Relaxed structures: Y2C

In Y2C, every C atom was replaced by B or Si. Each began in the structure of Y2C, and the atoms and the lattice relaxed within its symmetry.

Y2C (R-3m), relaxed in PBE (VASP):
{"group": "R-3m", "cell": {"a": 3.606, "c": 18.411}, "sites": [["C", "3a", 0, 0, 0], ["Y", "6c", 0, 0, 0.2602]]}

Y2C (R-3m), relaxed in r2SCAN+rVV10 (VASP):
{"group": "R-3m", "cell": {"a": 3.611, "c": 18.286}, "sites": [["C", "3a", 0, 0, 0], ["Y", "6c", 0, 0, 0.2596]]}

Y2B (R-3m), relaxed in r2SCAN (our DFT code):
{"group": "R-3m", "cell": {"a": 3.821, "c": 18.967}, "sites": [["B", "3a", 0, 0, 0], ["Y", "6c", 0, 0, 0.2614]]}

Y2B (R-3m), relaxed in PBEsol (our DFT code):
{"group": "R-3m", "cell": {"a": 3.65, "c": 18.868}, "sites": [["B", "3a", 0, 0, 0], ["Y", "6c", 0, 0, 0.255]]}

Y2B (R-3m), relaxed in PBE (VASP):
{"group": "R-3m", "cell": {"a": 3.735, "c": 18.959}, "sites": [["B", "3a", 0, 0, 0], ["Y", "6c", 0, 0, 0.2575]]}

Y2B (R-3m), relaxed in r2SCAN+rVV10 (VASP):
{"group": "R-3m", "cell": {"a": 3.755, "c": 18.896}, "sites": [["B", "3a", 0, 0, 0], ["Y", "6c", 0, 0, 0.2577]]}

Y2Si (R-3m), unstable to distortion according to a learned potential, relaxed in r2SCAN (our DFT code):
{"group": "R-3m", "cell": {"a": 4.123, "c": 18.459}, "sites": [["Si", "3a", 0, 0, 0], ["Y", "6c", 0, 0, 0.249]]}

Y2Si (R-3m), unstable to distortion according to a learned potential, relaxed in PBEsol (our DFT code):
{"group": "R-3m", "cell": {"a": 4.051, "c": 18.113}, "sites": [["Si", "3a", 0, 0, 0], ["Y", "6c", 0, 0, 0.2474]]}

Y2Si (R-3m), unstable to distortion according to a learned potential, relaxed in PBE (VASP):
{"group": "R-3m", "cell": {"a": 4.098, "c": 18.418}, "sites": [["Si", "3a", 0, 0, 0], ["Y", "6c", 0, 0, 0.2484]]}

Y2Si (R-3m), unstable to distortion according to a learned potential, relaxed in r2SCAN+rVV10 (VASP):
{"group": "R-3m", "cell": {"a": 4.113, "c": 18.321}, "sites": [["Si", "3a", 0, 0, 0], ["Y", "6c", 0, 0, 0.2484]]}

Y2B (R-3m), held on the lattice of Y2C, relaxed in r2SCAN (our DFT code):
{"group": "R-3m", "cell": {"a": 3.618, "c": 18.386}, "sites": [["B", "3a", 0, 0, 0], ["Y", "6c", 0, 0, 0.2519]]}

Y2B (R-3m), held on the lattice of Y2C, relaxed in PBEsol (our DFT code):
{"group": "R-3m", "cell": {"a": 3.562, "c": 18.266}, "sites": [["B", "3a", 0, 0, 0], ["Y", "6c", 0, 0, 0.251]]}

Y2B (R-3m), held on the lattice of Y2C, relaxed in PBE (VASP):
{"group": "R-3m", "cell": {"a": 3.606, "c": 18.41}, "sites": [["B", "3a", 0, 0, 0], ["Y", "6c", 0, 0, 0.2518]]}

Y2B (R-3m), held on the lattice of Y2C, relaxed in r2SCAN+rVV10 (VASP):
{"group": "R-3m", "cell": {"a": 3.611, "c": 18.286}, "sites": [["B", "3a", 0, 0, 0], ["Y", "6c", 0, 0, 0.251]]}

Y2B (R-3m), held on the lattice of Y2C, relaxed in LDA (SIESTA):
{"group": "R-3m", "cell": {"a": 3.527, "c": 18.067}, "sites": [["B", "3a", 0, 0, 0], ["Y", "6c", 0, 0, 0.2507]]}
